Relaxed structures: Sr3NbFe2S9

In Sr3NbFe2S9, every Sr atom was replaced by Ca or Ba. Each began in the structure of Sr3NbFe2S9, and the atoms and the lattice relaxed within its symmetry.

Sr3NbFe2S9 (P-3m1), spin-polarized, unstable to distortion according to a learned potential, relaxed in r2SCAN:
{"group": "P-3m1", "cell": {"a": 6.689, "c": 8.268}, "sites": [["Fe", "2d", "1/3", "2/3", 0.8461], ["Nb", "1b", 0, 0, 0.5], ["S", "3e", 0, 0.5, 0], ["S", "6i", 0.1701, 0.3401, 0.6689], ["Sr", "1a", 0, 0, 0], ["Sr", "2d", "1/3", "2/3", 0.3346]]}

Ca3NbFe2S9 (P-3m1), spin-polarized, unstable to distortion according to a learned potential, relaxed in PBEsol:
{"group": "P-3m1", "cell": {"a": 6.514, "c": 7.987}, "sites": [["Ca", "1a", 0, 0, 0], ["Ca", "2d", "1/3", "2/3", 0.3735], ["Fe", "2d", "1/3", "2/3", 0.8597], ["Nb", "1b", 0, 0, 0.5], ["S", "3e", 0, 0.5, 0], ["S", "6i", 0.1738, 0.3475, 0.6721]]}

Ba3NbFe2S9 (P-3m1), spin-polarized, unstable to distortion according to a learned potential, relaxed in PBEsol:
{"group": "P-3m1", "cell": {"a": 6.646, "c": 8.122}, "sites": [["Ba", "1a", 0, 0, 0], ["Ba", "2d", "1/3", "2/3", 0.3338], ["Fe", "2d", "1/3", "2/3", 0.8518], ["Nb", "1b", 0, 0, 0.5], ["S", "3e", 0, 0.5, 0], ["S", "6i", 0.1716, 0.3432, 0.671]]}

Ca3NbFe2S9 (P-3m1), held on the lattice of Sr3NbFe2S9, spin-polarized, relaxed in r2SCAN:
{"group": "P-3m1", "cell": {"a": 6.689, "c": 8.267}, "sites": [["Ca", "1a", 0, 0, 0], ["Ca", "2d", "1/3", "2/3", 0.3937], ["Fe", "2d", "1/3", "2/3", 0.8573], ["Nb", "1b", 0, 0, 0.5], ["S", "3e", 0, 0.5, 0], ["S", "6i", 0.1707, 0.3415, 0.6688]]}

Ca3NbFe2S9 (P-3m1), held on the lattice of Sr3NbFe2S9, spin-polarized, relaxed in PBEsol:
{"group": "P-3m1", "cell": {"a": 6.576, "c": 8.014}, "sites": [["Ca", "1a", 0, 0, 0], ["Ca", "2d", "1/3", "2/3", 0.3808], ["Fe", "2d", "1/3", "2/3", 0.8607], ["Nb", "1b", 0, 0, 0.5], ["S", "3e", 0, 0.5, 0], ["S", "6i", 0.1732, 0.3463, 0.6722]]}
